Relaxed structures: Ga4Al2P3As3

In Ga4Al2P3As3, one Al atom in 4 (next to 2 As and 2 P) was replaced by Sn or Pb. All runs used one cell of 24 atoms, in which the atoms and the lattice relaxed.

Ga4Al2P3As3 (Pm), relaxed in r2SCAN+rVV10:
{"group": "Pm", "cell": {"a": 6.795, "b": 3.923, "c": 9.615, "beta": 90.0}, "sites": [["Al", "1a", 0.6734, 0, 0.6689], ["Al", "1b", 0.16, 0.5, 0.6713], ["As", "1a", 0.6681, 0, 0.4139], ["As", "1b", 0.1652, 0.5, 0.4169], ["As", "1b", 0.4995, 0.5, 0.7527], ["Ga", "1a", 0, 0, 0.0005], ["Ga", "1a", 0.3324, 0, 0.3283], ["Ga", "1b", 0.4999, 0.5, 0.0064], ["Ga", "1b", 0.8343, 0.5, 0.3244], ["P", "1a", 0.0005, 0, 0.7532], ["P", "1a", 0.3321, 0, 0.0834], ["P", "1b", 0.8345, 0.5, 0.0801]]}

Sn substituting for Al (next to 2 As and 2 P) in Ga4Al2P3As3 (Pm), 1 in 4, relaxed in r2SCAN:
24
Lattice="-6.8724 -3.9875 0.0029 6.8724 -3.9875 -0.0029 -0.0041 3.9875 9.6704" pbc="T T T"
P 0.073 -4.135 2.333
As -3.587 -1.994 2.349
P 0.073 0.148 2.333
As 3.434 -1.994 2.398
Sn -1.09 -1.994 3.142
Al -1.112 -5.981 3.189
Al 2.251 -3.974 3.216
Al 2.251 -0.014 3.216
As 2.274 -3.996 5.673
As 5.731 -1.994 5.651
As 2.274 0.008 5.673
As -1.155 -1.994 5.779
Ga 1.165 -1.994 6.522
Ga -2.307 0.028 6.528
Ga 4.566 -0.028 6.525
Ga 1.134 1.994 6.544
P 1.146 -1.994 8.866
P -2.289 0.002 8.893
P 4.583 -0.002 8.891
P 1.132 1.994 8.911
Ga 0.009 -3.967 9.618
Ga -3.439 -1.994 9.605
Ga 3.428 -1.994 9.573
Ga 0.009 -0.021 9.618

Sn substituting for Al (next to 2 As and 2 P) in Ga4Al2P3As3 (Pm), 1 in 4, relaxed in PBEsol:
24
Lattice="-6.8508 -3.9806 0.0012 6.8508 -3.9806 -0.0012 -0.0018 3.9806 9.6537" pbc="T T T"
P 0.066 -4.121 2.325
As -3.568 -1.99 2.34
P 0.066 0.14 2.325
As 3.422 -1.99 2.382
Sn -1.079 -1.99 3.147
Al -1.114 -5.971 3.185
Al 2.243 -3.96 3.216
Al 2.243 -0.021 3.216
As 5.715 -1.99 5.644
As 2.265 -3.991 5.669
As 2.265 0.011 5.669
As -1.148 -1.99 5.773
Ga 1.168 -1.99 6.516
Ga -2.299 0.03 6.515
Ga 4.552 -0.03 6.514
Ga 1.131 1.99 6.541
P 1.145 -1.99 8.86
P -2.278 0 8.875
P 4.573 0 8.874
P 1.13 1.99 8.9
Ga 3.428 -1.99 9.549
Ga 0.011 -3.962 9.596
Ga -3.422 -1.99 9.575
Ga 0.011 -0.019 9.596

Sn substituting for Al (next to 2 As and 2 P) in Ga4Al2P3As3 (Pm), 1 in 4, relaxed in r2SCAN+rVV10:
24
Lattice="-6.8489 -3.9747 0.0021 6.8489 -3.9747 -0.0021 -0.0029 3.9747 9.6317" pbc="T T T"
P 0.07 -4.119 2.325
As -3.571 -1.987 2.338
P 0.07 0.144 2.325
As 3.422 -1.987 2.385
Sn -1.083 -1.987 3.128
Al -1.113 -5.962 3.177
Al 2.244 -3.957 3.205
Al 2.244 -0.017 3.205
As 5.713 -1.987 5.63
As 2.266 -3.984 5.653
As 2.266 0.01 5.653
As -1.149 -1.987 5.752
Ga 1.163 -1.987 6.496
Ga -2.298 0.028 6.501
Ga 4.551 -0.028 6.499
Ga 1.131 1.987 6.523
P 1.142 -1.987 8.835
P -2.279 0.001 8.858
P 4.57 -0.001 8.856
P 1.128 1.987 8.88
Ga 3.42 -1.987 9.53
Ga 0.009 -3.954 9.578
Ga -3.424 -1.987 9.562
Ga 0.009 -0.02 9.578

Pb substituting for Al (next to 2 As and 2 P) in Ga4Al2P3As3 (Pm), 1 in 4, relaxed in r2SCAN:
24
Lattice="-6.8594 -3.9924 0.0247 6.8594 -3.9924 -0.0247 -0.0349 3.9924 9.7716" pbc="T T T"
P 0.106 -4.246 2.291
P 0.106 0.253 2.291
As -3.516 -1.996 2.403
As 3.382 -1.996 2.404
Al -1.149 -5.989 3.216
Al -4.611 -3.966 3.249
Al 2.248 -4.019 3.225
Pb -0.957 -1.996 3.247
As 2.223 -3.999 5.701
As 5.669 -1.996 5.681
As 2.223 0.007 5.701
As -1.213 -1.996 5.979
Ga 1.129 -1.996 6.587
Ga -2.358 0.039 6.63
Ga 4.502 -0.039 6.606
Ga 1.089 1.996 6.593
P 1.145 -1.996 8.92
P -2.329 0.013 9
P 4.531 -0.013 8.975
P 1.089 1.996 8.974
Ga -0.016 -3.951 9.701
Ga -3.475 -1.996 9.725
Ga 3.395 -1.996 9.723
Ga -0.016 -0.041 9.701

Pb substituting for Al (next to 2 As and 2 P) in Ga4Al2P3As3 (Pm), 1 in 4, relaxed in PBEsol:
24
Lattice="-6.8772 -3.9832 0.0095 6.8772 -3.9832 -0.0095 -0.0135 3.9832 9.7229" pbc="T T T"
P 0.108 -4.178 2.303
As -3.666 -1.992 2.345
P 0.108 0.194 2.303
As 3.443 -1.992 2.398
Al -1.104 -5.975 3.205
Al 2.248 -3.962 3.235
Pb -1.108 -1.992 3.172
Al 2.248 -0.021 3.235
As 2.269 -3.989 5.7
As 5.727 -1.992 5.675
As 2.269 0.006 5.7
As -1.176 -1.992 5.898
Ga 1.155 -1.992 6.554
Ga -2.32 0.036 6.591
Ga 4.557 -0.036 6.582
Ga 1.127 1.992 6.576
P 1.151 -1.992 8.885
P 4.577 -0.011 8.947
P 1.129 1.992 8.946
P -2.3 0.011 8.956
Ga 3.412 -1.992 9.639
Ga 0.011 -3.955 9.656
Ga -3.45 -1.992 9.657
Ga 0.011 -0.029 9.656

Pb substituting for Al (next to 2 As and 2 P) in Ga4Al2P3As3 (Pm), 1 in 4, relaxed in r2SCAN+rVV10:
24
Lattice="-6.832 -3.9808 0.0284 6.832 -3.9808 -0.0284 -0.04 3.9808 9.7439" pbc="T T T"
P 0.106 -4.249 2.279
P 0.106 0.268 2.279
As -3.466 -1.99 2.408
As 3.354 -1.99 2.394
Al -1.162 -5.971 3.211
Al 2.243 -4.017 3.213
Al -4.589 -3.945 3.241
Pb -0.913 -1.99 3.244
As 2.203 -3.988 5.681
As 5.634 -1.99 5.663
As 2.203 0.007 5.681
As -1.219 -1.99 5.966
Ga 1.118 -1.99 6.568
Ga -2.36 0.039 6.612
Ga 4.472 -0.039 6.584
Ga 1.076 1.99 6.575
P 1.139 -1.99 8.895
P 4.505 -0.012 8.946
P 1.075 1.99 8.948
P -2.327 0.012 8.975
Ga -0.024 -3.937 9.67
Ga -3.468 -1.99 9.699
Ga 3.38 -1.99 9.701
Ga -0.024 -0.043 9.67
